Relaxed structures: CrV2NbN4

In CrV2NbN4, every V atom was replaced by Ti or Ta. Each began in the structure of CrV2NbN4, and the atoms and the lattice relaxed within its symmetry.

CrV2NbN4 (R3m), spin-polarized, unstable to distortion according to a learned potential, relaxed in PBEsol (VASP):
{"group": "R3m", "cell": {"a": 2.95, "c": 28.596}, "sites": [["Cr", "3a", 0, 0, 0.6286], ["N", "3a", 0, 0, 0.0008], ["N", "3a", 0, 0, 0.256], ["N", "3a", 0, 0, 0.4948], ["N", "3a", 0, 0, 0.7479], ["Nb", "3a", 0, 0, 0.8754], ["V", "3a", 0, 0, 0.1213], ["V", "3a", 0, 0, 0.3752]]}

CrTi2NbN4 (R3m), spin-polarized, relaxed in PBEsol (VASP):
{"group": "R3m", "cell": {"a": 3.002, "c": 28.869}, "sites": [["Cr", "3a", 0, 0, 0.3715], ["N", "3a", 0, 0, 0.002], ["N", "3a", 0, 0, 0.252], ["N", "3a", 0, 0, 0.5025], ["N", "3a", 0, 0, 0.7447], ["Nb", "3a", 0, 0, 0.1241], ["Ti", "3a", 0, 0, 0.6275], ["Ti", "3a", 0, 0, 0.8757]]}

CrTa2NbN4 (R3m), spin-polarized, unstable to distortion according to a learned potential, relaxed in PBEsol (VASP) (doubtful: this method may have relaxed the cell to another structure than the given one):
{"group": "R3m", "cell": {"a": 3.092, "c": 29.29}, "sites": [["Cr", "3a", 0, 0, 0.3856], ["N", "3a", 0, 0, 0.2515], ["N", "3a", 0, 0, 0.4988], ["N", "3a", 0, 0, 0.7405], ["N", "3a", 0, 0, 0.9996], ["Nb", "3a", 0, 0, 0.1199], ["Ta", "3a", 0, 0, 0.6262], ["Ta", "3a", 0, 0, 0.878]]}

CrTi2NbN4 (R3m), held on the lattice of CrV2NbN4, spin-polarized, relaxed in r2SCAN (VASP):
{"group": "R3m", "cell": {"a": 3.002, "c": 29.193}, "sites": [["Cr", "3a", 0, 0, 0.3725], ["N", "3a", 0, 0, 0.0007], ["N", "3a", 0, 0, 0.2515], ["N", "3a", 0, 0, 0.5033], ["N", "3a", 0, 0, 0.7451], ["Nb", "3a", 0, 0, 0.1251], ["Ti", "3a", 0, 0, 0.6258], ["Ti", "3a", 0, 0, 0.876]]}

CrTi2NbN4 (R3m), held on the lattice of CrV2NbN4, spin-polarized, relaxed in PBEsol (VASP):
{"group": "R3m", "cell": {"a": 2.95, "c": 28.596}, "sites": [["Cr", "3a", 0, 0, 0.6281], ["N", "3a", 0, 0, 0.256], ["N", "3a", 0, 0, 0.4973], ["N", "3a", 0, 0, 0.7479], ["N", "3a", 0, 0, 0.9981], ["Nb", "3a", 0, 0, 0.8763], ["Ti", "3a", 0, 0, 0.1239], ["Ti", "3a", 0, 0, 0.3724]]}
